Relaxed structures: Sr3Al2As4

In Sr3Al2As4, one Al atom in 8 was replaced by Ti or Pb. All runs used one cell of 36 atoms, in which the atoms and the lattice relaxed.

Ti substituting for Al in Sr3Al2As4 (C2/c), 1 in 8, spin-polarized, relaxed in HSE06:
36
Lattice="-0.0083 -10.4964 0.0046 -6.6812 5.2459 -6.8527 6.8591 -5.2399 -6.8921" pbc="T T T"
Sr 0.172 -9.483 -12.024
Al 2.889 -11.792 -10.888
As -2.006 -0.859 -10.817
Sr -1.541 -3.897 -10.576
As -1.45 -7.112 -10.471
As 1.696 -3.401 -10.161
Sr 1.782 -6.615 -10.049
As 2.304 -9.65 -9.781
Al -2.65 1.284 -9.747
Sr 0.137 -1.029 -8.588
Ti 2.89 -9.101 -7.384
As 4.697 -4.391 -7.405
Al -3.907 -3.955 -7.422
As -2.05 0.846 -7.394
Sr 5.209 -11.877 -7.175
Sr -1.582 -6.608 -7.165
As 5.337 -8.628 -7.051
As -1.492 -3.393 -7.046
As 1.623 -7.014 -6.66
As -5.112 -1.852 -6.697
Sr 1.732 -3.848 -6.552
Sr -4.999 1.365 -6.577
As -4.525 -6.107 -6.36
As 2.236 -11.322 -6.347
Al 4.069 -6.52 -6.317
Al -2.697 -1.294 -6.317
Sr 0.006 -9.476 -5.117
Al 2.813 -11.801 -3.998
As -2.121 -0.868 -3.948
Sr -1.621 -3.903 -3.762
As -1.551 -7.114 -3.598
As 1.612 -3.405 -3.251
Sr 1.704 -6.607 -3.166
As 2.182 -9.647 -2.923
Al -2.758 1.282 -2.872
Sr 0.023 -1.033 -1.719

Ti substituting for Al in Sr3Al2As4 (C2/c), 1 in 8, spin-polarized, relaxed in PBEsol:
36
Lattice="-0.0077 -10.4147 0.0157 -6.6476 5.2127 -6.7795 6.7862 -5.1921 -6.7698" pbc="T T T"
Sr 0.142 -9.409 -11.834
Al 2.836 -11.698 -10.702
As -2.019 -0.866 -10.651
Sr -1.557 -3.863 -10.414
As -1.438 -7.034 -10.337
As 1.629 -3.372 -9.982
Sr 1.741 -6.54 -9.904
As 2.26 -9.529 -9.611
Al -2.662 1.295 -9.628
Sr 0.112 -0.998 -8.464
Ti 2.851 -9.019 -7.265
As 4.644 -4.335 -7.254
Al -3.895 -3.909 -7.319
As -2.055 0.866 -7.283
Sr -1.585 -6.543 -7.057
Sr 5.164 -11.771 -7.028
As 5.282 -8.586 -6.96
As -1.472 -3.373 -6.967
As 1.573 -6.969 -6.565
As -5.117 -1.822 -6.59
Sr 1.696 -3.811 -6.463
Sr -4.984 1.351 -6.501
As 2.209 -11.211 -6.274
As -4.513 -6.07 -6.289
Al 4.015 -6.488 -6.218
Al -2.693 -1.288 -6.236
Sr -0.012 -9.399 -5.04
Al 2.787 -11.714 -3.923
As -2.102 -0.873 -3.878
Sr -1.609 -3.873 -3.699
As -1.522 -7.038 -3.556
As 1.56 -3.381 -3.195
Sr 1.671 -6.542 -3.101
As 2.144 -9.552 -2.887
Al -2.742 1.286 -2.838
Sr 0.019 -1.014 -1.694

Ti substituting for Al in Sr3Al2As4 (C2/c), 1 in 8, spin-polarized, relaxed in r2SCAN:
36
Lattice="-0.0069 -10.4896 0.0066 -6.6761 5.2447 -6.8501 6.8616 -5.2362 -6.8951" pbc="T T T"
Sr 0.18 -9.476 -12.022
Al 2.897 -11.786 -10.888
As -2.002 -0.858 -10.817
Sr -1.529 -3.89 -10.574
As -1.439 -7.103 -10.471
As 1.7 -3.4 -10.158
Sr 1.786 -6.611 -10.046
As 2.317 -9.636 -9.778
Al -2.644 1.287 -9.747
Sr 0.145 -1.024 -8.589
Ti 2.89 -9.096 -7.393
As 4.698 -4.389 -7.405
Al -3.9 -3.95 -7.419
As -2.047 0.847 -7.396
Sr 5.215 -11.865 -7.166
Sr -1.573 -6.603 -7.164
As 5.336 -8.63 -7.059
As -1.484 -3.391 -7.046
As 1.626 -7.016 -6.662
As -5.109 -1.849 -6.692
Sr 1.731 -3.843 -6.557
Sr -4.998 1.364 -6.574
As -4.519 -6.101 -6.355
As 2.237 -11.305 -6.346
Al 4.071 -6.521 -6.319
Al -2.692 -1.294 -6.315
Sr 0.01 -9.466 -5.116
Al 2.818 -11.794 -3.997
As -2.118 -0.865 -3.948
Sr -1.61 -3.897 -3.758
As -1.545 -7.104 -3.594
As 1.612 -3.403 -3.255
Sr 1.7 -6.603 -3.16
As 2.185 -9.642 -2.922
Al -2.755 1.284 -2.869
Sr 0.024 -1.032 -1.72

Pb substituting for Al in Sr3Al2As4 (C2/c), 1 in 8, spin-polarized, relaxed in HSE06:
36
Lattice="0.0005 -10.5863 -0.0483 -6.7727 5.2621 -6.9158 6.8336 -5.3244 -6.8905" pbc="T T T"
Sr -0.008 -9.628 -12.209
As -2.116 -0.891 -10.828
As -1.543 -7.213 -10.567
Sr -1.609 -3.946 -10.588
As 2.209 -9.812 -10.17
Sr 1.683 -6.741 -10.207
As 1.635 -3.505 -10.216
Al -2.738 1.255 -9.766
Sr 0.082 -1.07 -8.659
Pb 2.795 -9.285 -7.53
Al -3.978 -4.015 -7.522
As 4.672 -4.454 -7.44
As -2.066 0.832 -7.418
Sr -1.628 -6.691 -7.226
Sr 5.148 -11.983 -7.128
As -1.568 -3.439 -7.121
As 5.426 -8.639 -6.886
As -5.172 -1.89 -6.79
Sr 1.684 -3.963 -6.713
Sr -5.047 1.345 -6.687
As 1.526 -6.972 -6.565
As -4.599 -6.195 -6.503
Al -2.748 -1.326 -6.366
As 2.073 -11.64 -6.304
Al 4.044 -6.553 -6.26
Sr 0 -9.558 -5.176
Al -3.985 -6.692 -4.159
Al 2.806 -11.932 -3.978
As -2.169 -0.908 -3.977
Sr -1.604 -3.957 -3.868
As -1.6 -7.199 -3.627
Sr 1.67 -6.676 -3.207
As 1.617 -3.461 -3.225
As 2.182 -9.74 -2.968
Al -2.798 1.261 -2.897
Sr -0.006 -1.07 -1.739

Pb substituting for Al in Sr3Al2As4 (C2/c), 1 in 8, spin-polarized, relaxed in PBEsol:
36
Lattice="0.0014 -10.5209 -0.0421 -6.7439 5.2338 -6.8431 6.7567 -5.2887 -6.7658" pbc="T T T"
Sr -0.061 -9.555 -12.027
As -2.133 -0.906 -10.664
As -1.542 -7.15 -10.43
Sr -1.622 -3.926 -10.439
As 1.56 -3.491 -10.056
As 2.158 -9.728 -10.043
Sr 1.635 -6.687 -10.027
Al -2.751 1.259 -9.64
Sr 0.059 -1.062 -8.541
Pb 2.748 -9.225 -7.409
Al -3.97 -3.974 -7.423
As 4.612 -4.396 -7.298
As -2.066 0.846 -7.301
Sr -1.642 -6.638 -7.115
Sr 5.087 -11.894 -7.003
As -1.552 -3.429 -7.028
As 5.388 -8.594 -6.796
As -5.182 -1.862 -6.695
Sr 1.636 -3.944 -6.558
Sr -5.031 1.332 -6.611
As 1.466 -6.914 -6.486
As -4.604 -6.163 -6.44
Al -2.75 -1.326 -6.284
As 2.028 -11.592 -6.227
Al 3.991 -6.518 -6.168
Sr -0.012 -9.5 -5.107
Al -3.962 -6.661 -4.107
Al 2.776 -11.862 -3.906
As -2.156 -0.917 -3.907
Sr -1.597 -3.932 -3.781
As -1.569 -7.14 -3.595
As 1.569 -3.452 -3.163
Sr 1.642 -6.633 -3.147
As 2.151 -9.658 -2.94
Al -2.79 1.265 -2.872
Sr -0.014 -1.046 -1.717

Pb substituting for Al in Sr3Al2As4 (C2/c), 1 in 8, spin-polarized, relaxed in r2SCAN:
36
Lattice="-0.0005 -10.5859 -0.0505 -6.7694 5.2598 -6.9161 6.8322 -5.325 -6.895" pbc="T T T"
Sr -0.008 -9.623 -12.218
As -2.113 -0.892 -10.832
As -1.539 -7.212 -10.572
Sr -1.601 -3.947 -10.592
As 2.205 -9.817 -10.182
Sr 1.683 -6.747 -10.2
As 1.634 -3.51 -10.219
Al -2.734 1.254 -9.767
Sr 0.083 -1.071 -8.662
Pb 2.792 -9.291 -7.536
Al -3.978 -4.016 -7.529
As 4.67 -4.452 -7.445
As -2.064 0.83 -7.419
Sr -1.625 -6.693 -7.227
Sr 5.147 -11.979 -7.135
As -1.566 -3.444 -7.123
As 5.429 -8.64 -6.891
As -5.172 -1.889 -6.794
Sr 1.676 -3.965 -6.721
Sr -5.049 1.342 -6.686
As 1.525 -6.969 -6.571
As -4.599 -6.196 -6.507
Al -2.747 -1.329 -6.367
As 2.07 -11.65 -6.305
Al 4.046 -6.55 -6.262
Sr 0.004 -9.559 -5.184
Al -3.985 -6.695 -4.163
Al 2.805 -11.936 -3.983
As -2.167 -0.908 -3.978
Sr -1.601 -3.955 -3.863
As -1.598 -7.196 -3.633
Sr 1.665 -6.678 -3.212
As 1.615 -3.465 -3.224
As 2.183 -9.741 -2.974
Al -2.795 1.263 -2.897
Sr -0.006 -1.069 -1.74
